Relaxed structures from a DFT study of interstitial C in HfO2 (Pca21)

They can include metastable forms and reference structures, such as a clean host or a free molecule. Learned potentials proposed many of the starting structures, and made any amorphous part.

A periodic cell (CHf32O64, charge -1, atomic moments summing to 0.7 μB), relaxed in r2SCAN:
97
Lattice="10.4923 0 0 5.2462 -10.0601 0 5.2462 0 -10.1175" pbc="T T T"
Hf 10.627 -8.924 -10.06
Hf 15.94 -8.917 -10.101
Hf 15.931 -3.84 -10.112
O 14.531 -9.886 -8.852
O 11.919 -5.264 -8.897
O 17.163 -5.222 -8.889
O 14.525 -4.876 -8.866
O 9.287 -4.844 -8.898
O 11.903 -0.213 -8.855
O 19.748 -9.892 -8.825
O 6.636 -0.255 -8.824
O 16.449 -7.916 -8.297
O 8.572 -7.2 -8.318
O 13.816 -7.213 -8.272
O 5.943 -2.877 -8.269
O 11.205 -2.883 -8.299
O 8.591 -2.18 -8.323
O 13.827 -2.201 -8.306
O 11.145 -7.955 -8.212
Hf 12.927 -8.897 -7.593
Hf 18.189 -8.894 -7.588
Hf 10.348 -6.205 -7.631
Hf 15.55 -6.231 -7.612
Hf 12.959 -3.896 -7.614
Hf 7.696 -3.849 -7.63
Hf 5.069 -1.186 -7.561
Hf 10.328 -1.186 -7.579
O 6.47 -5.217 -6.386
O 11.717 -5.23 -6.352
O 9.11 -4.815 -6.399
O 9.063 -9.877 -6.311
O 14.315 -9.891 -6.329
O 14.339 -4.852 -6.335
O 6.439 -0.194 -6.299
O 11.703 -0.196 -6.33
O 7.141 -7.873 -5.827
O 9.789 -7.198 -5.842
O 15.041 -7.207 -5.766
O 7.182 -2.876 -5.788
O 12.426 -2.868 -5.781
O 4.548 -2.182 -5.766
O 9.798 -2.174 -5.772
O 12.421 -7.903 -5.747
Hf 8.041 -6.156 -5.234
Hf 15.914 -8.907 -5.054
Hf 13.297 -6.216 -5.058
Hf 5.427 -3.866 -5.072
Hf 10.696 -3.856 -5.073
Hf 10.651 -8.874 -5.04
Hf 8.038 -1.191 -5.038
Hf 13.29 -1.172 -5.024
O 6.654 -5.26 -3.876
O 9.283 -4.867 -3.863
O 9.332 -9.942 -3.807
O 14.521 -9.893 -3.802
O 11.922 -5.203 -3.823
O 14.545 -4.851 -3.809
O 6.679 -0.186 -3.786
O 11.892 -0.206 -3.8
O 8.633 -7.364 -3.576
O 5.981 -2.884 -3.27
O 5.89 -7.952 -3.233
O 11.186 -7.879 -3.208
O 13.82 -7.192 -3.231
O 11.204 -2.869 -3.244
O 3.343 -2.196 -3.235
O 8.589 -2.213 -3.235
Hf 12.945 -8.883 -2.525
Hf 5.105 -6.215 -2.545
Hf 10.312 -6.156 -2.476
Hf 7.744 -3.96 -2.543
Hf 12.959 -3.874 -2.534
Hf 5.106 -1.199 -2.54
Hf 10.318 -1.187 -2.529
Hf 7.633 -8.871 -2.38
C 8.146 -6.768 -2.383
O 9.113 -9.856 -1.259
O 14.325 -9.866 -1.269
O 6.448 -5.175 -1.279
O 11.753 -5.229 -1.287
O 3.856 -4.853 -1.292
O 1.206 -0.21 -1.258
O 6.471 -0.201 -1.271
O 9.223 -4.632 -1.226
O 12.454 -7.918 -0.696
O 4.603 -7.199 -0.708
O 1.942 -2.864 -0.708
O 7.179 -2.859 -0.723
O 4.549 -2.17 -0.721
O 9.838 -2.098 -0.662
O 9.911 -7.154 -0.596
O 7.188 -8.084 -0.374
Hf 8.083 -6.267 -0.092
Hf 13.305 -6.206 -0.019
Hf 5.432 -3.845 -0.006
Hf 2.803 -1.163 0
Hf 8.053 -1.198 -0.004

A periodic cell (CHf32O64, charge -2), relaxed in r2SCAN:
97
Lattice="10.4923 0 0 5.2462 -10.0601 0 5.2462 0 -10.1175" pbc="T T T"
Hf 10.669 -8.833 -10.082
Hf 15.93 -8.817 -10.051
Hf 13.328 -6.158 -10.08
Hf 18.507 -6.156 -10.108
Hf 15.957 -3.895 -10.062
Hf 10.667 -3.847 -10.09
Hf 8.032 -1.177 -10.077
Hf 13.315 -1.159 -10.077
O 16.314 -6.032 -9.521
O 14.546 -9.851 -8.836
O 19.806 -9.847 -8.833
O 11.91 -5.214 -8.843
C 17.162 -5.19 -8.776
O 9.355 -4.83 -8.839
O 14.42 -4.684 -8.797
O 11.93 -0.185 -8.83
O 6.696 -0.117 -8.834
O 11.234 -7.853 -8.277
O 8.619 -7.243 -8.321
O 13.87 -7.183 -8.336
O 11.214 -2.832 -8.283
O 5.986 -2.69 -8.332
O 8.604 -2.157 -8.298
O 13.813 -2.091 -8.24
O 16.413 -8.016 -8.1
Hf 12.979 -8.851 -7.578
Hf 10.324 -6.175 -7.586
Hf 7.648 -3.85 -7.575
Hf 12.948 -3.822 -7.577
Hf 5.088 -1.116 -7.555
Hf 10.335 -1.144 -7.576
Hf 18.2 -8.867 -7.549
Hf 15.593 -6.149 -7.528
O 9.095 -9.824 -6.273
O 14.348 -9.84 -6.304
O 11.711 -5.181 -6.341
O 9.084 -4.817 -6.316
O 14.331 -4.82 -6.288
O 11.725 -0.196 -6.272
O 6.48 -0.141 -6.302
O 6.45 -5.168 -6.173
O 12.437 -7.849 -5.778
O 9.808 -7.165 -5.764
O 4.563 -2.133 -5.753
O 9.796 -2.144 -5.774
O 7.196 -7.857 -5.737
O 15.048 -7.188 -5.705
O 7.162 -2.8 -5.738
O 12.437 -2.828 -5.742
Hf 10.682 -3.828 -5.07
Hf 15.954 -8.86 -5.024
Hf 10.684 -8.844 -5.039
Hf 8.048 -6.154 -5.037
Hf 13.314 -6.185 -5.035
Hf 5.434 -3.798 -4.985
Hf 8.073 -1.141 -5.03
Hf 13.307 -1.138 -5.022
O 11.93 -5.169 -3.852
O 14.579 -9.854 -3.767
O 9.335 -9.823 -3.752
O 9.313 -4.799 -3.782
O 14.556 -4.822 -3.769
O 6.695 -0.159 -3.769
O 6.7 -5.171 -3.72
O 11.972 -0.128 -3.745
O 11.243 -7.836 -3.274
O 8.587 -7.171 -3.29
O 11.221 -2.801 -3.285
O 3.374 -2.138 -3.253
O 5.975 -7.846 -3.217
O 13.833 -7.171 -3.21
O 5.974 -2.822 -3.188
O 8.591 -2.144 -3.228
Hf 12.961 -8.861 -2.493
Hf 7.743 -8.823 -2.464
Hf 5.099 -6.172 -2.489
Hf 10.336 -6.177 -2.541
Hf 7.729 -3.821 -2.478
Hf 12.96 -3.826 -2.543
Hf 10.35 -1.162 -2.471
Hf 5.082 -1.133 -2.475
O 11.764 -5.129 -1.41
O 9.108 -4.863 -1.252
O 3.859 -4.786 -1.256
O 9.045 -9.91 -1.235
O 14.321 -9.851 -1.24
O 6.479 -5.186 -1.232
O 1.187 -0.12 -1.231
O 6.436 -0.148 -1.227
O 9.695 -7.334 -0.903
O 1.904 -2.775 -0.795
O 12.431 -7.906 -0.714
O 7.154 -7.828 -0.688
O 4.564 -7.164 -0.707
O 7.189 -2.833 -0.682
O 4.559 -2.156 -0.686
O 9.785 -2.157 -0.709

A periodic cell (CHf32O64), relaxed in r2SCAN:
97
Lattice="10.4923 0 0 5.2462 -10.0601 0 5.2462 0 -10.1175" pbc="T T T"
Hf 13.284 -6.21 -10.096
Hf 18.553 -6.208 -10.083
Hf 10.685 -3.853 -10.104
O 19.772 -9.876 -8.868
O 14.502 -9.824 -8.921
O 6.655 -0.194 -8.867
O 11.902 -0.18 -8.89
O 11.915 -5.202 -8.844
O 17.171 -5.225 -8.818
O 9.303 -4.837 -8.828
O 14.544 -4.843 -8.849
O 11.189 -7.882 -8.315
O 16.428 -7.903 -8.305
O 8.575 -7.208 -8.28
O 13.811 -7.186 -8.285
O 5.95 -2.865 -8.291
O 11.228 -2.826 -8.335
O 8.585 -2.156 -8.348
O 13.818 -2.172 -8.296
Hf 10.324 -1.099 -7.763
Hf 12.913 -8.866 -7.6
Hf 18.183 -8.882 -7.591
Hf 10.324 -6.19 -7.559
Hf 15.579 -6.2 -7.578
Hf 12.947 -3.863 -7.563
Hf 7.715 -3.842 -7.572
Hf 5.067 -1.181 -7.595
O 14.32 -9.924 -6.392
O 9.054 -9.88 -6.334
O 11.746 -5.258 -6.314
O 6.457 -5.214 -6.303
O 9.057 -4.892 -6.305
O 14.35 -4.847 -6.317
O 11.668 -0.269 -6.349
O 6.416 -0.151 -6.339
O 9.797 -2.4 -6.059
O 7.149 -7.931 -5.78
O 12.422 -7.915 -5.751
O 9.787 -7.21 -5.767
O 15.038 -7.237 -5.773
O 7.196 -2.816 -5.771
O 4.555 -2.167 -5.769
O 12.448 -2.91 -5.711
Hf 15.874 -8.958 -5.062
Hf 8.028 -6.234 -5.055
Hf 13.326 -6.228 -5.055
Hf 13.299 -1.189 -5.061
Hf 10.631 -8.878 -5.047
Hf 5.439 -3.85 -5.048
Hf 7.957 -1.049 -5.027
Hf 10.768 -3.949 -4.886
C 10.106 -1.839 -4.914
O 9.26 -9.886 -3.81
O 14.403 -9.696 -3.769
O 11.944 -5.274 -3.761
O 6.671 -5.23 -3.785
O 9.276 -4.868 -3.766
O 14.562 -4.843 -3.788
O 6.607 -0.176 -3.788
O 11.895 -0.203 -3.806
O 5.945 -7.905 -3.262
O 8.538 -2.178 -3.305
O 11.179 -7.898 -3.222
O 8.577 -7.219 -3.241
O 13.799 -7.143 -3.194
O 5.956 -2.864 -3.236
O 3.31 -2.179 -3.226
O 11.202 -3.057 -2.913
Hf 10.314 -1.229 -2.626
Hf 7.685 -8.894 -2.532
Hf 12.938 -8.858 -2.507
Hf 5.083 -6.228 -2.52
Hf 10.321 -6.215 -2.49
Hf 7.692 -3.894 -2.517
Hf 13.002 -3.892 -2.459
Hf 5.062 -1.177 -2.524
O 9.086 -9.872 -1.297
O 14.343 -9.914 -1.292
O 6.472 -5.232 -1.257
O 1.207 -0.232 -1.3
O 6.467 -0.195 -1.279
O 11.738 -5.282 -1.22
O 3.88 -4.861 -1.223
O 9.082 -4.856 -1.25
O 7.17 -7.909 -0.717
O 12.433 -7.902 -0.675
O 4.546 -7.228 -0.714
O 9.784 -7.2 -0.705
O 7.175 -2.866 -0.74
O 4.562 -2.159 -0.712
O 9.792 -2.188 -0.729
O 1.99 -2.923 -0.617
Hf 5.418 -8.922 -0.023
Hf 10.678 -8.875 -0.034
Hf 10.689 -3.861 -0.008
Hf 2.78 -1.175 -0.027
Hf 8.07 -1.192 -0.018

A periodic cell (CHf64O128, charge +2), relaxed in r2SCAN:
193
Lattice="0 10.0601 10.1175 0 10.0601 -10.1175 -10.4923 10.0601 0" pbc="T T T"
O -1.251 10.197 -8.891
O -3.809 14.855 -8.856
O -6.438 15.281 -8.843
O -1.519 12.715 -8.311
O -7.181 17.971 -8.285
Hf -0.165 8.878 -7.59
Hf -5.407 13.916 -7.578
Hf -8.032 16.263 -7.577
Hf -2.89 11.084 -7.541
O -1.39 10.277 -6.333
O -4.029 14.906 -6.316
O -6.652 15.271 -6.325
O -9.258 19.916 -6.336
O -0.695 7.897 -5.788
O -3.307 12.231 -5.801
O -5.936 12.917 -5.775
O -8.57 17.252 -5.766
O -3.349 17.282 -5.799
O -5.957 17.937 -5.771
O -8.502 22.261 -5.664
O -0.693 13.063 -5.606
Hf -7.693 13.918 -5.059
Hf -10.317 16.265 -5.058
Hf -10.298 21.335 -5.051
Hf -2.424 8.879 -5.038
Hf -5.073 11.245 -5.036
Hf -2.479 13.905 -4.978
Hf -5.079 16.265 -5.042
Hf -7.702 18.926 -5.032
O -1.212 5.231 -3.805
O -3.824 9.877 -3.802
O -6.445 10.25 -3.786
O -1.196 10.264 -3.802
O -9.079 14.892 -3.788
O -3.851 14.911 -3.77
O -6.462 15.277 -3.786
O -1.212 15.29 -3.762
O -9.086 19.938 -3.8
O -3.831 19.932 -3.797
O -6.452 20.302 -3.79
O -9.053 24.973 -3.744
O -1.903 7.901 -3.252
O -4.541 12.241 -3.252
O -7.166 12.907 -3.254
O -1.914 17.92 -3.276
O -1.949 12.934 -3.187
O -9.786 17.263 -3.243
O -4.538 17.267 -3.245
O -7.173 17.944 -3.227
O -9.788 22.289 -3.217
O -7.142 22.984 -3.207
Hf -0.171 3.858 -2.567
Hf -2.791 6.225 -2.552
Hf -8.013 11.21 -2.558
Hf -5.413 8.88 -2.517
Hf -0.158 8.901 -2.529
Hf -2.795 11.223 -2.51
Hf -5.436 13.915 -2.51
Hf -0.167 13.918 -2.505
Hf -2.801 16.25 -2.513
Hf -8.052 16.258 -2.512
Hf -5.419 18.941 -2.519
Hf -8.039 21.291 -2.525
O -1.407 5.238 -1.279
O -4.033 9.864 -1.265
O -1.408 10.239 -1.27
O -6.654 10.253 -1.252
O -4.053 14.889 -1.256
O -6.68 15.263 -1.256
O -9.27 19.926 -1.268
O -4.037 19.934 -1.265
O -6.652 20.31 -1.264
O -9.303 14.889 -1.239
O -1.418 15.273 -1.249
O -9.276 24.952 -1.24
O -0.78 2.835 -0.845
O -3.327 7.194 -0.717
O -5.959 7.883 -0.712
O -0.7 7.881 -0.711
O -8.635 12.213 -0.73
O -3.342 12.223 -0.702
O -5.991 12.905 -0.702
O -0.703 12.912 -0.701
O -8.587 17.245 -0.684
O -3.349 17.238 -0.713
O -5.958 17.937 -0.71
O -0.712 17.938 -0.735
O -8.558 22.283 -0.704
O -3.315 22.291 -0.72
O -5.928 22.978 -0.702
O -8.548 27.293 -0.674
Hf -10.381 11.132 -0.332
Hf -2.474 3.912 -0.107
Hf -5.077 6.204 -0.006
Hf -7.705 8.892 0.015
Hf -2.444 8.886 0.003
Hf -5.075 11.227 0.008
Hf -7.726 13.894 0.002
Hf -2.45 13.908 0.012
Hf -5.096 16.238 0.013
Hf -10.326 16.269 0.015
Hf -2.471 18.892 -0.01
Hf -7.697 18.953 -0.01
Hf -10.313 21.294 0.008
Hf -5.071 21.286 -0.003
Hf -7.688 23.964 0.023
Hf -10.314 26.317 0.008
O -9.111 10.032 1.212
O -1.267 5.172 1.281
O -3.832 9.861 1.265
O -6.448 10.236 1.287
O -1.205 10.242 1.256
O -9.127 14.84 1.336
O -3.843 14.888 1.266
O -6.491 15.251 1.271
O -1.204 15.276 1.271
O -9.08 19.909 1.261
O -3.877 19.871 1.262
O -6.457 20.311 1.265
O -9.065 24.964 1.282
C -0.345 2.032 1.517
O -4.556 7.184 1.798
O -1.915 7.881 1.818
O -4.573 12.225 1.822
O -7.266 12.887 1.827
O -1.919 12.916 1.82
O -4.561 17.232 1.822
O -7.178 17.946 1.811
O -1.927 17.938 1.811
O -9.771 22.291 1.811
O -4.418 22.314 1.801
O -7.12 22.962 1.817
O -9.773 27.351 1.8
O -9.813 17.203 1.859
Hf -2.846 6.231 2.525
Hf -5.408 8.871 2.542
Hf -0.168 8.891 2.533
Hf -2.8 11.235 2.527
O -9.98 12.206 2.477
Hf -5.433 13.908 2.544
Hf -0.166 13.914 2.535
Hf -2.799 16.25 2.534
Hf -5.446 18.914 2.525
Hf -8.04 21.286 2.534
Hf -7.96 11.165 2.594
Hf -8.016 16.279 2.556
Hf -0.166 4.186 2.77
O -1.432 5.315 3.845
O -4.037 9.872 3.793
O -6.634 10.226 3.811
O -1.415 10.246 3.769
O -4.046 14.896 3.785
O -6.657 15.273 3.808
O -1.412 15.28 3.789
O -9.28 19.944 3.772
O -4.028 19.916 3.788
O -6.645 20.31 3.797
O -9.282 24.966 3.798
O -9.235 14.983 3.904
O -3.325 12.225 4.339
O -5.943 12.911 4.342
O -0.696 12.924 4.343
O -5.945 17.941 4.333
O -8.567 22.294 4.345
O -0.686 7.923 4.38
O -8.567 17.296 4.352
O -3.317 17.26 4.353
Hf -2.461 8.898 5.046
Hf -2.453 13.917 5.045
Hf -10.319 21.29 5.045
Hf -5.065 11.229 5.066
Hf -7.664 13.913 5.124
Hf -5.064 16.262 5.062
Hf -7.68 18.956 5.062
Hf -10.303 16.347 5.174
O -1.218 10.249 6.291
O -3.823 14.907 6.318
O -6.429 15.275 6.341
O -9.076 19.934 6.281
O -1.925 12.924 6.834
O -4.538 12.229 6.867
O -9.755 17.258 6.917
O -4.531 17.266 6.875
O -7.154 17.945 6.874
O -9.799 22.251 6.902
Hf -0.197 8.857 7.532
Hf -2.81 11.249 7.559
Hf -5.406 13.908 7.598
Hf -8.002 16.26 7.637
O -1.443 10.182 8.774
O -4.004 14.893 8.845
O -9.216 19.802 8.76
O -6.631 15.265 8.868

A periodic cell (CHf64O128, charge +4), relaxed in r2SCAN:
193
Lattice="0 10.0601 10.1175 0 10.0601 -10.1175 -10.4923 10.0601 0" pbc="T T T"
O -1.199 10.286 -8.861
O -6.462 15.284 -8.853
O -3.843 14.892 -8.844
O -9.12 19.983 -8.849
O -1.914 12.902 -8.281
O -7.197 17.983 -8.259
Hf -0.22 8.85 -7.588
Hf -2.825 11.205 -7.574
Hf -5.441 13.909 -7.568
Hf -8.053 16.246 -7.577
O -1.405 10.25 -6.322
O -4.081 14.899 -6.303
O -6.694 15.249 -6.338
O -9.287 19.849 -6.297
O -1.543 15.29 -6.244
O -6.641 20.192 -6.219
O -0.729 7.869 -5.791
O -3.348 12.216 -5.779
O -3.365 17.298 -5.81
O -5.972 17.897 -5.769
O -8.589 22.246 -5.807
O -5.971 12.911 -5.737
O -0.769 12.911 -5.709
O -8.581 17.214 -5.735
Hf -5.082 11.222 -5.058
Hf -10.348 16.243 -5.056
Hf -2.459 8.884 -5.042
Hf -7.716 13.915 -5.05
Hf -2.535 13.864 -4.953
Hf -5.085 16.256 -5.049
Hf -7.696 18.843 -4.954
Hf -10.327 21.281 -5.014
O -1.208 5.211 -3.771
O -3.852 9.864 -3.782
O -6.472 10.27 -3.768
O -1.225 10.259 -3.787
O -9.103 14.892 -3.774
O -3.841 14.922 -3.764
O -6.465 15.269 -3.837
O -1.212 15.256 -3.763
O -9.086 19.935 -3.785
O -3.822 19.932 -3.784
O -6.439 20.287 -3.754
O -9.07 24.956 -3.807
O -4.525 12.25 -3.28
O -9.789 17.285 -3.254
O -1.902 17.928 -3.264
O -9.781 22.299 -3.259
O -7.14 22.946 -3.282
O -1.915 7.89 -3.245
O -1.939 12.914 -3.186
O -4.532 17.264 -3.235
O -7.146 17.939 -3.197
O -7.188 12.974 -3.137
Hf -5.36 13.942 -2.591
Hf -8.084 16.289 -2.56
Hf -0.173 3.839 -2.512
Hf -2.791 6.208 -2.516
Hf -5.431 8.882 -2.504
Hf -0.179 8.916 -2.538
Hf -8.04 11.235 -2.511
Hf -2.811 11.216 -2.502
Hf -0.169 13.908 -2.494
Hf -2.786 16.273 -2.495
Hf -5.386 18.946 -2.49
Hf -8.032 21.284 -2.504
O -6.577 15.373 -1.374
O -1.42 10.241 -1.261
O -9.285 19.927 -1.26
O -4.018 19.941 -1.253
O -9.276 24.963 -1.266
O -1.398 5.216 -1.247
O -4.042 9.859 -1.25
O -6.664 10.255 -1.22
O -9.252 14.923 -1.221
O -4.029 14.889 -1.244
O -1.408 15.281 -1.243
O -6.655 20.309 -1.246
O -0.694 2.846 -0.68
O -3.327 7.198 -0.706
O -5.962 7.889 -0.692
O -0.723 7.903 -0.735
O -8.6 12.244 -0.676
O -3.347 12.212 -0.693
O -5.929 12.914 -0.748
O -0.711 12.912 -0.695
O -8.594 17.253 -0.714
O -3.337 17.267 -0.703
O -5.942 17.96 -0.673
O -0.712 17.954 -0.716
O -8.58 22.29 -0.717
O -3.324 22.291 -0.71
O -5.954 22.973 -0.724
O -8.575 27.319 -0.712
Hf -7.549 13.98 -0.324
Hf -10.373 11.144 -0.114
Hf -2.463 3.853 0.006
Hf -5.08 6.18 -0.011
Hf -7.697 8.857 0.02
Hf -2.477 8.902 0.013
Hf -5.065 11.206 0.017
Hf -2.451 13.909 0.012
Hf -5.055 16.277 0.02
Hf -10.39 16.35 -0.045
Hf -2.457 18.95 -0.001
Hf -7.696 18.954 -0.003
Hf -10.323 21.287 0.02
Hf -5.083 21.301 0.022
Hf -7.7 23.97 0.017
Hf -10.325 26.314 0.01
O -6.516 15.12 1.191
O -1.232 5.252 1.289
O -3.845 9.886 1.28
O -1.215 10.23 1.268
O -6.462 10.26 1.34
O -9.078 14.392 1.324
O -3.825 14.91 1.29
O -1.213 15.278 1.283
O -9.095 19.882 1.279
O -3.839 19.912 1.272
O -6.467 20.3 1.277
O -9.088 24.955 1.27
C -8.769 13.198 1.693
O -4.559 7.202 1.794
O -1.9 7.872 1.795
O -4.648 12.262 1.807
O -7.541 12.835 1.785
O -1.949 12.91 1.824
O -9.753 17.098 1.8
O -4.57 17.227 1.839
O -7.163 17.942 1.816
O -1.943 17.962 1.807
O -9.794 22.27 1.826
O -4.543 22.283 1.826
O -7.171 22.966 1.816
O -9.794 27.327 1.816
O -9.707 12.359 1.942
Hf -2.867 6.244 2.531
Hf -0.179 8.864 2.532
Hf -0.183 13.9 2.538
Hf -5.411 18.95 2.535
Hf -8.051 21.283 2.542
Hf -5.398 8.846 2.571
Hf -2.807 11.239 2.554
Hf -5.327 13.984 2.585
Hf -2.781 16.271 2.552
Hf -0.48 3.991 2.733
Hf -7.992 10.898 2.711
Hf -7.999 16.39 2.695
O -4.053 9.889 3.81
O -1.417 10.221 3.772
O -9.352 14.928 3.756
O -4.042 14.912 3.817
O -6.674 15.223 3.78
O -1.429 15.262 3.813
O -9.288 19.909 3.802
O -4.036 19.916 3.799
O -6.652 20.301 3.805
O -9.305 24.943 3.802
O -6.008 12.841 4.233
O -0.707 7.858 4.326
O -3.35 12.247 4.338
O -5.99 17.912 4.318
O -0.715 12.899 4.351
O -8.576 17.277 4.386
O -3.338 17.265 4.356
O -8.572 22.269 4.366
Hf -2.457 8.885 5.063
Hf -5.068 11.232 5.1
Hf -7.702 13.87 5.093
Hf -2.438 13.904 5.092
Hf -10.346 16.27 5.132
Hf -5.068 16.288 5.105
Hf -7.688 18.99 5.094
Hf -10.319 21.285 5.067
O -1.211 10.237 6.313
O -3.825 14.909 6.333
O -6.454 15.253 6.311
O -9.083 19.928 6.334
O -4.522 12.245 6.86
O -1.9 12.917 6.892
O -9.779 17.25 6.881
O -4.543 17.262 6.89
O -7.156 17.945 6.877
O -9.787 22.275 6.899
Hf -0.176 8.867 7.573
Hf -2.801 11.241 7.59
Hf -5.409 13.919 7.602
Hf -8.029 16.251 7.599
O -1.395 10.251 8.835
O -6.649 15.272 8.848
O -9.275 19.912 8.838
O -4.021 14.889 8.858

A periodic cell (CHf64O128), relaxed in r2SCAN:
193
Lattice="0 10.0601 10.1175 0 10.0601 -10.1175 -10.4923 10.0601 0" pbc="T T T"
O -1.207 10.234 -8.934
O -3.839 14.884 -8.857
O -6.455 15.293 -8.851
O -1.901 12.899 -8.279
O -7.172 17.972 -8.286
Hf -0.158 8.931 -7.614
Hf -2.809 11.223 -7.595
Hf -5.418 13.922 -7.585
Hf -8.04 16.272 -7.58
O -1.379 10.287 -6.36
O -4.048 14.914 -6.32
O -6.665 15.278 -6.325
O -9.229 19.879 -6.318
O -0.695 7.911 -5.797
O -3.316 12.237 -5.774
O -5.945 12.924 -5.773
O -8.564 17.245 -5.758
O -3.354 17.29 -5.793
O -5.957 17.937 -5.777
O -0.697 13.024 -5.601
O -8.452 22.211 -5.585
Hf -2.428 8.904 -5.067
Hf -5.064 11.244 -5.056
Hf -7.699 13.924 -5.059
Hf -10.324 16.281 -5.062
Hf -10.286 21.33 -5.064
Hf -2.47 13.921 -5.012
Hf -5.079 16.267 -5.047
Hf -7.699 18.928 -5.031
O -1.214 5.232 -3.804
O -3.825 9.877 -3.801
O -6.444 10.249 -3.792
O -1.199 10.269 -3.818
O -9.082 14.902 -3.796
O -3.847 14.915 -3.779
O -6.46 15.28 -3.788
O -1.212 15.296 -3.769
O -9.087 19.928 -3.789
O -3.817 19.95 -3.792
O -6.449 20.306 -3.787
O -9.067 24.964 -3.76
O -1.915 7.899 -3.259
O -7.167 12.914 -3.258
O -1.921 17.924 -3.28
O -4.549 12.239 -3.246
O -1.955 12.948 -3.184
O -9.793 17.267 -3.247
O -4.542 17.275 -3.246
O -7.171 17.942 -3.231
O -9.805 22.28 -3.204
O -7.152 22.999 -3.198
Hf -0.193 3.848 -2.562
Hf -8.026 11.222 -2.556
Hf -2.784 6.209 -2.527
Hf -5.413 8.883 -2.52
Hf -0.172 8.901 -2.535
Hf -2.798 11.236 -2.523
Hf -5.437 13.916 -2.516
Hf -0.178 13.918 -2.518
Hf -8.057 16.261 -2.52
Hf -2.803 16.258 -2.519
Hf -5.419 18.95 -2.515
Hf -8.047 21.301 -2.533
O -1.404 5.202 -1.264
O -4.036 9.873 -1.268
O -1.415 10.249 -1.278
O -6.657 10.255 -1.256
O -4.058 14.897 -1.26
O -6.688 15.269 -1.257
O -1.423 15.279 -1.257
O -9.285 19.935 -1.268
O -4.06 19.938 -1.263
O -6.672 20.312 -1.264
O -9.286 24.964 -1.252
O -9.311 14.88 -1.246
O -0.847 2.742 -0.945
O -8.62 12.221 -0.763
O -3.325 7.205 -0.718
O -5.953 7.89 -0.712
O -0.706 7.887 -0.716
O -3.34 12.232 -0.707
O -5.984 12.913 -0.707
O -0.705 12.925 -0.701
O -3.34 17.249 -0.718
O -8.584 17.264 -0.718
O -5.958 17.944 -0.715
O -0.707 17.937 -0.74
O -8.567 22.294 -0.711
O -3.355 22.295 -0.714
O -5.948 22.99 -0.701
O -8.552 27.305 -0.693
Hf -10.394 11.116 -0.264
Hf -2.42 3.846 0.008
Hf -5.068 6.195 -0.007
Hf -7.697 8.891 0.011
Hf -2.444 8.89 0.002
Hf -5.076 11.236 -0.001
Hf -7.741 13.907 0.003
Hf -2.453 13.919 0.004
Hf -10.319 16.269 0.02
Hf -5.09 16.253 0.01
Hf -2.473 18.922 -0.001
Hf -7.703 18.952 -0.004
Hf -10.314 21.3 -0.002
Hf -5.086 21.298 0.003
Hf -7.698 23.979 0.011
Hf -10.317 26.332 0.005
O -9.078 10.001 1.232
O -1.254 5.28 1.268
O -3.828 9.876 1.261
O -6.434 10.236 1.283
O -1.206 10.26 1.25
O -3.828 14.909 1.263
O -9.038 14.977 1.304
O -6.448 15.254 1.27
O -1.203 15.289 1.263
O -9.077 19.937 1.256
O -3.841 19.924 1.259
O -6.46 20.312 1.265
O -9.075 24.977 1.272
C -10.277 12.534 1.354
O -4.55 7.198 1.793
O -1.932 7.914 1.829
O -4.568 12.237 1.808
O -7.256 12.894 1.826
O -1.927 12.928 1.812
O -9.793 17.276 1.837
O -4.542 17.268 1.807
O -7.156 17.956 1.804
O -1.912 17.959 1.809
O -9.784 22.301 1.804
O -4.54 22.289 1.822
O -7.163 22.987 1.813
O -9.772 27.367 1.797
Hf -2.823 6.221 2.521
Hf -5.394 8.87 2.54
Hf -0.174 8.902 2.529
Hf -2.8 11.243 2.523
O -9.844 12.181 2.549
Hf -5.427 13.92 2.539
Hf -0.169 13.925 2.526
Hf -2.792 16.275 2.528
Hf -5.414 18.955 2.529
Hf -8.042 21.299 2.527
Hf -7.94 11.16 2.61
Hf -8.013 16.297 2.561
Hf -0.191 4.055 2.683
O -1.461 5.294 3.836
O -4.031 9.879 3.794
O -6.612 10.222 3.819
O -1.419 10.261 3.775
O -4.042 14.911 3.78
O -6.645 15.284 3.805
O -1.412 15.296 3.783
O -9.282 19.949 3.773
O -4.023 19.937 3.79
O -6.65 20.318 3.792
O -9.291 24.973 3.79
O -9.237 14.951 3.865
O -3.335 12.242 4.321
O -5.94 12.918 4.337
O -0.701 12.929 4.319
O -3.321 17.273 4.343
O -5.945 17.949 4.331
O -8.571 22.303 4.332
O -0.693 7.916 4.363
O -8.574 17.293 4.359
Hf -2.456 8.899 5.047
Hf -2.454 13.929 5.031
Hf -10.323 21.302 5.043
Hf -5.059 11.238 5.072
Hf -7.675 13.92 5.107
Hf -10.315 16.303 5.115
Hf -5.062 16.271 5.063
Hf -7.684 18.961 5.059
O -1.204 10.247 6.294
O -3.823 14.912 6.316
O -6.438 15.281 6.332
O -9.076 19.934 6.284
O -1.931 12.912 6.776
O -4.544 12.241 6.871
O -9.771 17.249 6.888
O -4.535 17.264 6.879
O -7.158 17.948 6.87
O -9.786 22.275 6.856
Hf -0.196 8.851 7.532
Hf -2.799 11.27 7.584
Hf -5.405 13.923 7.607
Hf -8.022 16.263 7.614
O -1.471 10.157 8.769
O -9.233 19.825 8.771
O -4.016 14.9 8.852
O -6.646 15.28 8.859
